Computed properties of BeZnCd2SeTe3 (Cm)

This crystal was modelled from BeZn3SeTe3 (Cm; itself made from ZnTe by substitution) by replacing 66.7% of the Zn by Cd in an ordered pattern.

How was it computed?
HSE06: hybrid DFT (our DFT code), gave the structure
r2SCAN: meta-GGA DFT (our DFT code), relaxed for itself
PET-OMAD-S: machine-learned potential, relaxed for itself

Computing times, on virtual CPUs of a shared AMD EPYC server
Method | k-points | One run
HSE06 (our DFT code) | 4×2×4 | 62 s on 2 CPUs
r2SCAN (our DFT code) | 7×4×7 | 2.7 min on 1 CPU
r2SCAN+rVV10 (VASP) | 7×4×7 | not given
HISS (our DFT code) | 4×2×4 | 78 s on 2 CPUs
PET-OMAD-S | n/a | under 1 s on 1 CPU
One run is the wall time to compute the 8-atom cell from scratch, at fixed geometry with those k-points, plus any analysis of its bands, orbitals and charges, which differs between methods. Semilocal runs correct the energies, forces and stresses of HSE06 (our DFT code) and HISS (our DFT code) for a coarse k-mesh, and a single run's time leaves them out.

Spin-orbit coupling is left out of the properties listed below, though the crystal holds Te. The HSE06 k-mesh is coarse, which can put its gap about 0.05 eV off.

Where are the atoms?
The crystal is monoclinic (Cm). Its primitive cell in extended XYZ format, in Å:
8
Lattice="0 4.3182 0 -3.4932 0 6.6769 4.4899 -2.1591 6.6218" pbc="T T T"
Be -0.453 2.159 1.112
Zn 0.231 2.159 7.35
Cd 2.164 2.159 11.062
Cd 1.812 0 3.699
Se -1.884 2.159 8.794
Te 2.775 2.159 8.327
Te 0.045 0 5.88
Te 0.668 0 11.951

What is known of its stability?
At 0 K, PBEsol in our DFT code finds no imaginary vibration at the zone centre. Its HSE06 energy of mixing from BeZn3SeTe3 and BeCd3SeTe3 in the Cm structure is +7 meV/atom.

What does the calculation predict?
Band gap (eV): HSE06 gives 1.71, r2SCAN gives 1.31
Formation energy (eV/atom): HSE06 gives −0.573, r2SCAN gives −0.545, PET-OMAD-S gives −0.388
Volume per atom (Å³): HSE06 gives 28.67, r2SCAN gives 28.61, PET-OMAD-S gives 27.87
Bulk modulus (GPa): HSE06 gives 47, r2SCAN gives 48, PET-OMAD-S gives 48

In HSE06 the gap is direct. Local-orbital PBEsol in the program GPAW disagrees on the band gap, giving 0.79 eV. BLYP in the program VASP disagrees on the band gap, giving 0.83 eV.